Relaxed structures: Ca6Sn2NF

One point defect at a time was put into Ca6Sn2NF: Ca vacancy; Ca interstitial. The perfect cell has 30 atoms. Its lattice was held, and the atoms relaxed.

Ca6Sn2NF (Fm-3m), relaxed in r2SCAN:
{"group": "Fm-3m", "cell": {"a": 9.78}, "sites": [["Ca", "24e", 0, 0, 0.2409], ["F", "4b", 0, 0, 0.5], ["N", "4a", 0, 0, 0], ["Sn", "8c", 0.25, 0.25, 0.25]]}

Ca6Sn2NF (Fm-3m), relaxed in r2SCAN+D3(BJ)-ATM:
{"group": "Fm-3m", "cell": {"a": 9.729}, "sites": [["Ca", "24e", 0, 0, 0.2413], ["F", "4b", 0, 0, 0.5], ["N", "4a", 0, 0, 0], ["Sn", "8c", 0.25, 0.25, 0.25]]}

A neutral Ca vacancy in Ca6Sn2NF (Fm-3m), 30-atom cell, relaxed in r2SCAN:
29
Lattice="0 4.8899 -4.8899 0 4.8899 4.8899 14.6697 0 -4.8899" pbc="T T T"
Ca 9.779 4.89 -7.242
Ca 9.779 2.538 -4.89
F 5.086 4.89 -4.89
Ca 7.423 4.89 -4.89
N 9.801 4.89 -4.89
Ca 12.202 4.89 -4.89
Ca 9.779 7.242 -4.89
Ca 0.113 4.89 -2.623
Ca 9.779 4.89 -2.538
Sn 2.46 2.445 -2.445
Sn 7.319 2.445 -2.445
Sn 12.22 2.445 -2.445
Ca 4.809 4.89 -2.399
Sn 2.46 7.335 -2.445
Sn 7.319 7.335 -2.445
Sn 12.22 7.335 -2.445
Ca 0.113 2.267 0
Ca 4.809 2.491 0
F 0.036 4.89 0
Ca 2.505 4.89 0
N 4.843 4.89 0
Ca 7.182 4.89 0
F 9.727 4.89 0
Ca 12.261 4.89 0
N 14.478 4.89 0
Ca 4.809 7.289 0
Ca 0.113 7.513 0
Ca 4.809 4.89 2.399
Ca 0.113 4.89 2.623

A neutral Ca vacancy in Ca6Sn2NF (Fm-3m), 30-atom cell, relaxed in PBEsol:
29
Lattice="0 4.8479 -4.8479 0 4.8479 4.8479 14.5436 0 -4.8479" pbc="T T T"
Ca 9.696 4.848 -7.182
Ca 9.696 2.514 -4.848
F 5.035 4.848 -4.848
Ca 7.356 4.848 -4.848
N 9.718 4.848 -4.848
Ca 12.1 4.848 -4.848
Ca 9.696 7.182 -4.848
Ca 0.113 4.848 -2.596
Ca 9.696 4.848 -2.514
Sn 2.441 2.424 -2.424
Sn 7.255 2.424 -2.424
Sn 12.119 2.424 -2.424
Ca 4.765 4.848 -2.379
Sn 2.441 7.272 -2.424
Sn 7.255 7.272 -2.424
Sn 12.119 7.272 -2.424
Ca 0.113 2.252 0
Ca 4.765 2.469 0
F 0.031 4.848 0
Ca 2.48 4.848 0
N 4.801 4.848 0
Ca 7.123 4.848 0
F 9.642 4.848 0
Ca 12.155 4.848 0
N 14.357 4.848 0
Ca 4.765 7.226 0
Ca 0.113 7.444 0
Ca 4.765 4.848 2.379
Ca 0.113 4.848 2.596

A neutral Ca vacancy in Ca6Sn2NF (Fm-3m), 30-atom cell, relaxed in r2SCAN+D3(BJ)-ATM:
29
Lattice="0 4.8643 -4.8643 0 4.8643 4.8643 14.593 0 -4.8643" pbc="T T T"
Ca 9.728 4.864 -7.208
Ca 9.728 2.521 -4.864
F 5.049 4.864 -4.864
Ca 7.382 4.864 -4.864
N 9.75 4.864 -4.864
Ca 12.142 4.864 -4.864
Ca 9.728 7.208 -4.864
Ca 0.114 4.864 -2.605
Ca 9.728 4.864 -2.521
Sn 2.447 2.432 -2.432
Sn 7.28 2.432 -2.432
Sn 12.159 2.432 -2.432
Ca 4.783 4.864 -2.39
Sn 2.447 7.297 -2.432
Sn 7.28 7.297 -2.432
Sn 12.159 7.297 -2.432
Ca 0.114 2.26 0
Ca 4.783 2.474 0
F 0.033 4.864 0
Ca 2.49 4.864 0
N 4.818 4.864 0
Ca 7.148 4.864 0
F 9.677 4.864 0
Ca 12.196 4.864 0
N 14.406 4.864 0
Ca 4.783 7.255 0
Ca 0.114 7.469 0
Ca 4.783 4.864 2.39
Ca 0.114 4.864 2.605

A neutral Ca interstitial in Ca6Sn2NF (Fm-3m), 30-atom cell, spin-polarized, relaxed in r2SCAN:
31
Lattice="0 4.8899 -4.8899 0 4.8899 4.8899 14.6697 0 -4.8899" pbc="T T T"
Ca 9.7 4.869 -7.24
Ca 9.544 2.526 -4.89
Ca 12.004 4.682 -4.89
F 4.939 4.792 -4.89
Ca 7.371 4.84 -4.89
N 9.671 4.872 -4.89
Ca 2.508 5.024 -4.89
Ca 9.667 7.209 -4.89
Ca 13.231 7.622 -4.89
Sn 11.967 2.439 -2.611
Sn 7.328 2.378 -2.451
Ca 9.7 4.869 -2.54
Sn 2.667 7.167 -2.533
Sn 2.667 2.277 -2.357
Ca 0.008 4.781 -2.439
Ca 4.981 4.77 -2.351
Sn 7.328 7.268 -2.439
Sn 11.967 7.329 -2.279
Ca 0.07 2.173 0
Ca 5.104 2.42 0
F 0.417 4.39 0
Ca 2.705 4.5 0
N 5.004 4.763 0
Ca 7.293 4.834 0
F 9.712 4.884 0
Ca 12.105 5.285 0
Ca 4.932 7.118 0
Ca 1.121 7.3 0
N 0.006 9.544 0
Ca 0.008 4.781 2.439
Ca 4.981 4.77 2.351

A neutral Ca interstitial in Ca6Sn2NF (Fm-3m), 30-atom cell, spin-polarized, relaxed in PBEsol:
31
Lattice="0 4.8479 -4.8479 0 4.8479 4.8479 14.5436 0 -4.8479" pbc="T T T"
Ca 9.617 4.817 -7.181
Ca 9.462 2.492 -4.848
Ca 11.906 4.627 -4.848
F 4.896 4.751 -4.848
Ca 7.309 4.797 -4.848
N 9.594 4.819 -4.848
Ca 2.494 4.997 -4.848
Ca 9.598 7.143 -4.848
Ca 13.119 7.543 -4.848
Sn 11.867 2.403 -2.587
Ca 9.617 4.817 -2.514
Sn 2.645 7.114 -2.518
Sn 7.266 2.355 -2.429
Ca 0.01 4.744 -2.425
Sn 7.266 7.203 -2.419
Sn 2.645 2.267 -2.33
Ca 4.938 4.733 -2.333
Sn 11.867 7.251 -2.261
Ca 0.061 2.162 0
Ca 5.06 2.402 0
F 0.377 4.374 0
Ca 2.671 4.476 0
N 4.956 4.727 0
Ca 7.231 4.79 0
F 9.63 4.833 0
Ca 12 5.228 0
Ca 4.885 7.065 0
Ca 1.127 7.264 0
N 0.005 9.46 0
Ca 4.938 4.733 2.333
Ca 0.01 4.744 2.425

A neutral Ca interstitial in Ca6Sn2NF (Fm-3m), 30-atom cell, spin-polarized, relaxed in r2SCAN+D3(BJ)-ATM:
31
Lattice="0 4.8643 -4.8643 0 4.8643 4.8643 14.593 0 -4.8643" pbc="T T T"
Ca 9.655 4.844 -7.206
Ca 9.499 2.509 -4.864
Ca 11.955 4.664 -4.864
F 4.911 4.762 -4.864
Ca 7.333 4.814 -4.864
N 9.626 4.848 -4.864
Ca 2.488 4.983 -4.864
Ca 9.618 7.176 -4.864
Ca 13.158 7.582 -4.864
Sn 11.909 2.427 -2.6
Ca 9.655 4.844 -2.523
Sn 2.649 7.13 -2.52
Sn 7.29 2.365 -2.438
Ca 0.005 4.759 -2.425
Sn 7.29 7.23 -2.426
Sn 2.649 2.266 -2.345
Ca 4.954 4.745 -2.343
Sn 11.909 7.291 -2.264
Ca 0.071 2.167 0
Ca 5.073 2.402 0
F 0.403 4.385 0
Ca 2.689 4.481 0
N 4.978 4.739 0
Ca 7.258 4.807 0
F 9.666 4.854 0
Ca 12.048 5.251 0
Ca 4.908 7.086 0
Ca 1.101 7.245 0
N 0.003 9.497 0
Ca 4.954 4.745 2.343
Ca 0.005 4.759 2.425
